Computed properties of CsRb2CdF5 (Immm)

CsRb2CdF5 was modelled from CsK2CdF5 (Immm) by replacing K by Rb.

How was it computed?
Structure relaxed by r2SCAN in the program VASP. Also run on that structure: the hybrid HSE06 (VASP). Relaxed separately: PBEsol (VASP).

Computing times, on virtual CPUs of a shared AMD EPYC server
Method | k-points | One run
r2SCAN (VASP) | 6×6×6 | 3.4 min on 8 CPUs
PBEsol (VASP) | 6×6×6 | 4.1 min on 2 CPUs
SCAN (VASP) | 6×6×6 | 13 min on 2 CPUs
HSE06 (VASP) | 4×4×4 | 14 min on 16 CPUs
DD-r2SCANH (VASP) | 4×4×4 | 13 min on 16 CPUs
One run is the wall time to compute the 9-atom cell from scratch, at fixed geometry with those k-points, plus any analysis of its bands, orbitals and charges, which differs between methods. One run of DD-r2SCANH (VASP) leaves out the run for its permittivity.

Where are the atoms?
data_CsRb2CdF5
_symmetry_space_group_name_H-M 'Immm'
_symmetry_Int_Tables_number 71
_cell_length_a 4.407
_cell_length_b 6.519
_cell_length_c 13.127
_cell_angle_alpha 90
_cell_angle_beta 90
_cell_angle_gamma 90
loop_
_atom_site_label
_atom_site_fract_x
_atom_site_fract_y
_atom_site_fract_z
F1 0 0.5 0
F2 0 0.2351 0.3748
Rb1 0 0.5 0.2134
Cd1 0 0 0.5
Cs1 0 0 0

What does the calculation predict?
Property | Method and value
Band gap (eV) | r2SCAN gives 5.03, HSE06 gives 6.30, PBEsol gives 4.25
Formation energy (eV/atom) | r2SCAN gives −2.803, PBEsol gives −2.555
Volume per atom (Å³) | r2SCAN gives 20.95, PBEsol gives 20.69
Bulk modulus (GPa) | r2SCAN gives 37, PBEsol gives 35
Harmonic-mean electron mass (m_e) | r2SCAN gives 0.501, PBEsol gives 0.493
Shear modulus (GPa) | r2SCAN gives 14, PBEsol gives 13

In r2SCAN the gap is indirect; the valence edge is mainly F p and Cd d. The hybrid DD-r2SCANH in the program VASP disagrees on the band gap, giving 9.31 eV.

What is known of its stability?
At 0 K, PBEsol finds no imaginary vibration at the zone centre, though the machine-learned potential SevenNet-l3i5 finds it unstable, with imaginary vibration in a supercell of 36 atoms (down to 26i cm⁻¹).